Relaxed structures: Ti3In

In Ti3In, one In atom in 6 was replaced by Al, Mn or Hg. All runs used one cell of 24 atoms, in which the atoms and the lattice relaxed.

Al substituting for In in Ti3In (P63/mmc), 1 in 6, relaxed in r2SCAN:
{"group": "R32", "cell": {"a": 10.173, "c": 14.252}, "sites": [["Al", "3b", 0, 0, 0.5], ["In", "6c", 0, 0, 0.166], ["In", "9d", 0, 0.3324, 0], ["Ti", "9d", 0, 0.8292, 0], ["Ti", "9e", 0, 0.5017, 0.5], ["Ti", "18f", 0.0001, 0.8359, 0.6639], ["Ti", "18f", 0.0056, 0.5035, 0.166]]}

Al substituting for In in Ti3In (P63/mmc), 1 in 6, relaxed in PBEsol:
{"group": "R32", "cell": {"a": 10.066, "c": 14.154}, "sites": [["Al", "3b", 0, 0, 0.5], ["In", "6c", 0, 0, 0.1659], ["In", "9d", 0, 0.3325, 0], ["Ti", "9d", 0, 0.8283, 0], ["Ti", "9e", 0, 0.5027, 0.5], ["Ti", "18f", 0.0001, 0.8352, 0.664], ["Ti", "18f", 0.0055, 0.5041, 0.166]]}

Al substituting for In in Ti3In (P63/mmc), 1 in 6, relaxed in HSE06:
{"group": "R32", "cell": {"a": 10.149, "c": 14.21}, "sites": [["Al", "3b", 0, 0, 0.5], ["In", "6c", 0, 0, 0.1663], ["In", "9d", 0, 0.3325, 0], ["Ti", "9d", 0, 0.8311, 0], ["Ti", "9e", 0, 0.5003, 0.5], ["Ti", "18f", 0.0001, 0.8366, 0.6638], ["Ti", "18f", 0.0052, 0.5023, 0.1661]]}

Mn substituting for In in Ti3In (P63/mmc), 1 in 6, spin-polarized, relaxed in r2SCAN (doubtful: the cells may be in different spin or electronic states, so their differences needn't come from the stated change):
{"group": "R32", "cell": {"a": 10.16, "c": 14.418}, "sites": [["In", "6c", 0, 0, 0.3347], ["In", "9e", 0, 0.3322, 0.5], ["Mn", "3a", 0, 0, 0], ["Ti", "9d", 0, 0.5033, 0], ["Ti", "9e", 0, 0.8285, 0.5], ["Ti", "18f", 0.0001, 0.8361, 0.8358], ["Ti", "18f", 0.006, 0.5022, 0.666]]}

Mn substituting for In in Ti3In (P63/mmc), 1 in 6, spin-polarized, relaxed in PBEsol:
{"group": "R32", "cell": {"a": 10.029, "c": 14.176}, "sites": [["In", "6c", 0, 0, 0.1642], ["In", "9d", 0, 0.3317, 0], ["Mn", "3b", 0, 0, 0.5], ["Ti", "9d", 0, 0.825, 0], ["Ti", "9e", 0, 0.5029, 0.5], ["Ti", "18f", 0.0004, 0.8378, 0.3366], ["Ti", "18f", 0.0087, 0.5046, 0.1659]]}

Hg substituting for In in Ti3In (P63/mmc), 1 in 6, relaxed in r2SCAN:
{"group": "R32", "cell": {"a": 10.189, "c": 14.347}, "sites": [["Hg", "3b", 0, 0, 0.5], ["In", "6c", 0, 0, 0.1662], ["In", "9d", 0, 0.3333, 0], ["Ti", "9d", 0, 0.831, 0], ["Ti", "9e", 0, 0.5011, 0.5], ["Ti", "18f", 0, 0.5004, 0.1668], ["Ti", "18f", 0.0004, 0.8327, 0.3329]]}

Hg substituting for In in Ti3In (P63/mmc), 1 in 6, relaxed in PBEsol:
{"group": "R32", "cell": {"a": 10.085, "c": 14.223}, "sites": [["Hg", "3b", 0, 0, 0.5], ["In", "6c", 0, 0, 0.1661], ["In", "9d", 0, 0.3333, 0], ["Ti", "9d", 0, 0.8302, 0], ["Ti", "9e", 0, 0.5017, 0.5], ["Ti", "18f", 0.0001, 0.5011, 0.1668], ["Ti", "18f", 0.0004, 0.8321, 0.333]]}

Hg substituting for In in Ti3In (P63/mmc), 1 in 6, relaxed in HSE06:
{"group": "R32", "cell": {"a": 10.161, "c": 14.314}, "sites": [["Hg", "3b", 0, 0, 0.5], ["In", "6c", 0, 0, 0.1663], ["In", "9d", 0, 0.3336, 0], ["Ti", "9d", 0, 0.8327, 0], ["Ti", "9e", 0, 0.4991, 0.5], ["Ti", "18f", 0.0002, 0.4989, 0.8331], ["Ti", "18f", 0.0003, 0.8339, 0.3328]]}
